Relaxed structures: Ta5Sn

In Ta5Sn, every Sn atom was replaced by Ge or Pb. Each began in the structure of Ta5Sn, and the atoms and the lattice relaxed within its symmetry.

Ta5Sn (Cmmm), relaxed in rVV10 (VASP):
{"group": "Cmmm", "cell": {"a": 4.671, "b": 13.919, "c": 3.529}, "sites": [["Sn", "2c", 0, 0.5, 0.5], ["Ta", "2a", 0, 0, 0], ["Ta", "4i", 0, 0.3261, 0], ["Ta", "4j", 0, 0.1626, 0.5]]}

Ta5Sn (Cmmm), relaxed in OFR2 (VASP):
{"group": "Cmmm", "cell": {"a": 4.593, "b": 13.679, "c": 3.474}, "sites": [["Sn", "2c", 0, 0.5, 0.5], ["Ta", "2a", 0, 0, 0], ["Ta", "4i", 0, 0.3261, 0], ["Ta", "4j", 0, 0.1622, 0.5]]}

Ta5Sn (Cmmm), relaxed in HSE06 (our DFT code):
{"group": "Cmmm", "cell": {"a": 4.612, "b": 13.715, "c": 3.5}, "sites": [["Sn", "2c", 0, 0.5, 0.5], ["Ta", "2a", 0, 0, 0], ["Ta", "4i", 0, 0.3266, 0], ["Ta", "4j", 0, 0.1621, 0.5]]}

Ta5Ge (Cmmm), relaxed in r2SCAN+SOC (our DFT code):
{"group": "Cmmm", "cell": {"a": 4.491, "b": 13.441, "c": 3.471}, "sites": [["Ge", "2c", 0, 0.5, 0.5], ["Ta", "2a", 0, 0, 0], ["Ta", "4i", 0, 0.3355, 0], ["Ta", "4j", 0, 0.162, 0.5]]}

Ta5Ge (Cmmm), relaxed in HSE06 (our DFT code):
{"group": "Cmmm", "cell": {"a": 4.504, "b": 13.439, "c": 3.468}, "sites": [["Ge", "2c", 0, 0.5, 0.5], ["Ta", "2a", 0, 0, 0], ["Ta", "4i", 0, 0.3358, 0], ["Ta", "4j", 0, 0.1618, 0.5]]}

Ta5Pb (Cmmm), relaxed in rVV10 (VASP):
{"group": "Cmmm", "cell": {"a": 4.726, "b": 14.02, "c": 3.54}, "sites": [["Pb", "2c", 0, 0.5, 0.5], ["Ta", "2a", 0, 0, 0], ["Ta", "4i", 0, 0.3235, 0], ["Ta", "4j", 0, 0.1633, 0.5]]}

Ta5Pb (Cmmm), relaxed in OFR2 (VASP):
{"group": "Cmmm", "cell": {"a": 4.637, "b": 13.755, "c": 3.484}, "sites": [["Pb", "2c", 0, 0.5, 0.5], ["Ta", "2a", 0, 0, 0], ["Ta", "4i", 0, 0.324, 0], ["Ta", "4j", 0, 0.163, 0.5]]}

Ta5Pb (Cmmm), relaxed in r2SCAN+SOC (our DFT code):
{"group": "Cmmm", "cell": {"a": 4.652, "b": 13.773, "c": 3.511}, "sites": [["Pb", "2c", 0, 0.5, 0.5], ["Ta", "2a", 0, 0, 0], ["Ta", "4i", 0, 0.3246, 0], ["Ta", "4j", 0, 0.163, 0.5]]}

Ta5Ge (Cmmm), held on the lattice of Ta5Sn, relaxed in r2SCAN (our DFT code):
{"group": "Cmmm", "cell": {"a": 4.614, "b": 13.727, "c": 3.494}, "sites": [["Ge", "2c", 0, 0.5, 0.5], ["Ta", "2a", 0, 0, 0], ["Ta", "4i", 0, 0.3347, 0], ["Ta", "4j", 0, 0.1624, 0.5]]}

Ta5Ge (Cmmm), held on the lattice of Ta5Sn, relaxed in PBEsol (our DFT code):
{"group": "Cmmm", "cell": {"a": 4.588, "b": 13.68, "c": 3.458}, "sites": [["Ge", "2c", 0, 0.5, 0.5], ["Ta", "2a", 0, 0, 0], ["Ta", "4i", 0, 0.3337, 0], ["Ta", "4j", 0, 0.1627, 0.5]]}

Ta5Ge (Cmmm), held on the lattice of Ta5Sn, relaxed in r2SCAN+SOC (our DFT code):
{"group": "Cmmm", "cell": {"a": 4.61, "b": 13.71, "c": 3.499}, "sites": [["Ge", "2c", 0, 0.5, 0.5], ["Ta", "2a", 0, 0, 0], ["Ta", "4i", 0, 0.3349, 0], ["Ta", "4j", 0, 0.1625, 0.5]]}

Ta5Ge (Cmmm), held on the lattice of Ta5Sn, relaxed in HSE06 (our DFT code):
{"group": "Cmmm", "cell": {"a": 4.612, "b": 13.715, "c": 3.5}, "sites": [["Ge", "2c", 0, 0.5, 0.5], ["Ta", "2a", 0, 0, 0], ["Ta", "4i", 0, 0.3352, 0], ["Ta", "4j", 0, 0.1622, 0.5]]}
